Relaxed structures: Mg3Zn3GeO8

In Mg3Zn3GeO8, every Ge atom was replaced by Si, Sn or Hf. Each began in the structure of Mg3Zn3GeO8, and the atoms and the lattice relaxed within its symmetry.

Mg3Zn3GeO8 (C2/m), relaxed in r2SCAN+D3(BJ) (our DFT code):
{"group": "C2/m", "cell": {"a": 8.402, "b": 8.417, "c": 5.94, "beta": 134.93}, "sites": [["Ge", "2a", 0, 0, 0], ["Mg", "2c", 0, 0, 0.5], ["Mg", "4e", 0.25, 0.25, 0], ["O", "4g", 0, 0.2262, 0], ["O", "4h", 0, 0.2472, 0.5], ["O", "4i", 0.2248, 0, 0.452], ["O", "4i", 0.2251, 0, 0.9963], ["Zn", "2d", 0, 0.5, 0.5], ["Zn", "4f", 0.25, 0.25, 0.5]]}

Mg3Zn3GeO8 (C2/m), relaxed in HSE06 (VASP):
{"group": "C2/m", "cell": {"a": 8.451, "b": 8.463, "c": 5.97, "beta": 134.91}, "sites": [["Ge", "2a", 0, 0, 0], ["Mg", "2c", 0, 0, 0.5], ["Mg", "4e", 0.25, 0.25, 0], ["O", "4g", 0, 0.2248, 0], ["O", "4h", 0, 0.247, 0.5], ["O", "4i", 0.2228, 0, 0.4489], ["O", "4i", 0.2236, 0, 0.9961], ["Zn", "2d", 0, 0.5, 0.5], ["Zn", "4f", 0.25, 0.25, 0.5]]}

Mg3Zn3SiO8 (C2/m), relaxed in PBEsol (our DFT code):
{"group": "C2/m", "cell": {"a": 8.372, "b": 8.391, "c": 5.922, "beta": 134.92}, "sites": [["Mg", "2c", 0, 0, 0.5], ["Mg", "4e", 0.25, 0.25, 0], ["O", "4g", 0, 0.2169, 0], ["O", "4h", 0, 0.2473, 0.5], ["O", "4i", 0.2156, 0, 0.4331], ["O", "4i", 0.2161, 0, 0.9963], ["Si", "2a", 0, 0, 0], ["Zn", "2d", 0, 0.5, 0.5], ["Zn", "4f", 0.25, 0.25, 0.5]]}

Mg3Zn3SiO8 (C2/m), relaxed in HSE06 (VASP):
{"group": "C2/m", "cell": {"a": 8.374, "b": 8.39, "c": 5.914, "beta": 134.84}, "sites": [["Mg", "2c", 0, 0, 0.5], ["Mg", "4e", 0.25, 0.25, 0], ["O", "4g", 0, 0.216, 0], ["O", "4h", 0, 0.247, 0.5], ["O", "4i", 0.2135, 0, 0.4305], ["O", "4i", 0.2152, 0, 0.9961], ["Si", "2a", 0, 0, 0], ["Zn", "2d", 0, 0.5, 0.5], ["Zn", "4f", 0.25, 0.25, 0.5]]}

Mg3Zn3SnO8 (C2/m), relaxed in PBEsol (our DFT code):
{"group": "C2/m", "cell": {"a": 8.566, "b": 8.59, "c": 6.054, "beta": 134.82}, "sites": [["Mg", "2d", 0, 0.5, 0.5], ["Mg", "4f", 0.25, 0.25, 0.5], ["O", "4g", 0, 0.2391, 0], ["O", "4h", 0, 0.2525, 0.5], ["O", "4i", 0.2405, 0, 0.0011], ["O", "4i", 0.2407, 0, 0.4776], ["Sn", "2a", 0, 0, 0], ["Zn", "2c", 0, 0, 0.5], ["Zn", "4e", 0.25, 0.25, 0]]}

Mg3Zn3SnO8 (C2/m), relaxed in HSE06 (VASP):
{"group": "C2/m", "cell": {"a": 8.582, "b": 8.596, "c": 6.071, "beta": 134.94}, "sites": [["Mg", "2d", 0, 0.5, 0.5], ["Mg", "4f", 0.25, 0.25, 0.5], ["O", "4g", 0, 0.2373, 0], ["O", "4h", 0, 0.2527, 0.5], ["O", "4i", 0.2394, 0, 0.0033], ["O", "4i", 0.2394, 0, 0.4745], ["Sn", "2a", 0, 0, 0], ["Zn", "2c", 0, 0, 0.5], ["Zn", "4e", 0.25, 0.25, 0]]}

Mg3Zn3HfO8 (C2/m), relaxed in PBEsol (our DFT code):
{"group": "C2/m", "cell": {"a": 8.578, "b": 8.586, "c": 6.048, "beta": 134.64}, "sites": [["Hf", "2a", 0, 0, 0], ["Mg", "2d", 0, 0.5, 0.5], ["Mg", "4f", 0.25, 0.25, 0.5], ["O", "4g", 0, 0.2399, 0], ["O", "4h", 0, 0.2506, 0.5], ["O", "4i", 0.2421, 0, 0.477], ["O", "4i", 0.2429, 0, 0.0037], ["Zn", "2c", 0, 0, 0.5], ["Zn", "4e", 0.25, 0.25, 0]]}

Mg3Zn3HfO8 (C2/m), relaxed in r2SCAN+D3(BJ) (our DFT code):
{"group": "C2/m", "cell": {"a": 8.55, "b": 8.554, "c": 6.031, "beta": 134.72}, "sites": [["Hf", "2a", 0, 0, 0], ["Mg", "2d", 0, 0.5, 0.5], ["Mg", "4f", 0.25, 0.25, 0.5], ["O", "4g", 0, 0.2402, 0], ["O", "4h", 0, 0.251, 0.5], ["O", "4i", 0.2425, 0, 0.478], ["O", "4i", 0.2433, 0, 0.0043], ["Zn", "2c", 0, 0, 0.5], ["Zn", "4e", 0.25, 0.25, 0]]}

Mg3Zn3HfO8 (C2/m), relaxed in HSE06 (VASP):
{"group": "C2/m", "cell": {"a": 8.594, "b": 8.602, "c": 6.069, "beta": 134.78}, "sites": [["Hf", "2a", 0, 0, 0], ["Mg", "2d", 0, 0.5, 0.5], ["Mg", "4f", 0.25, 0.25, 0.5], ["O", "4g", 0, 0.2379, 0], ["O", "4h", 0, 0.2513, 0.5], ["O", "4i", 0.2404, 0, 0.4741], ["O", "4i", 0.2415, 0, 0.0055], ["Zn", "2c", 0, 0, 0.5], ["Zn", "4e", 0.25, 0.25, 0]]}

Mg3Zn3SnO8 (C2/m), held on the lattice of Mg3Zn3GeO8, relaxed in r2SCAN (our DFT code):
{"group": "C2/m", "cell": {"a": 8.436, "b": 8.451, "c": 5.965, "beta": 134.93}, "sites": [["Mg", "2c", 0, 0, 0.5], ["Mg", "4e", 0.25, 0.25, 0], ["O", "4g", 0, 0.2406, 0], ["O", "4h", 0, 0.2475, 0.5], ["O", "4i", 0.2383, 0, 0.9952], ["O", "4i", 0.2395, 0, 0.482], ["Sn", "2a", 0, 0, 0], ["Zn", "2d", 0, 0.5, 0.5], ["Zn", "4f", 0.25, 0.25, 0.5]]}

Mg3Zn3SnO8 (C2/m), held on the lattice of Mg3Zn3GeO8, relaxed in PBEsol (our DFT code):
{"group": "C2/m", "cell": {"a": 8.448, "b": 8.463, "c": 5.974, "beta": 134.98}, "sites": [["Mg", "2d", 0, 0.5, 0.5], ["Mg", "4e", 0.25, 0.25, 0], ["O", "4g", 0, 0.2414, 0], ["O", "4h", 0, 0.2525, 0.5], ["O", "4i", 0.243, 0, 0.484], ["O", "4i", 0.2437, 0, 0.0046], ["Sn", "2a", 0, 0, 0], ["Zn", "2c", 0, 0, 0.5], ["Zn", "4f", 0.25, 0.25, 0.5]]}

Mg3Zn3SnO8 (C2/m), held on the lattice of Mg3Zn3GeO8, relaxed in HSE06 (VASP):
{"group": "C2/m", "cell": {"a": 8.451, "b": 8.463, "c": 5.97, "beta": 134.91}, "sites": [["Mg", "2c", 0, 0, 0.5], ["Mg", "4e", 0.25, 0.25, 0], ["O", "4g", 0, 0.2397, 0], ["O", "4h", 0, 0.2473, 0.5], ["O", "4i", 0.2373, 0, 0.9949], ["O", "4i", 0.238, 0, 0.48], ["Sn", "2a", 0, 0, 0], ["Zn", "2d", 0, 0.5, 0.5], ["Zn", "4f", 0.25, 0.25, 0.5]]}
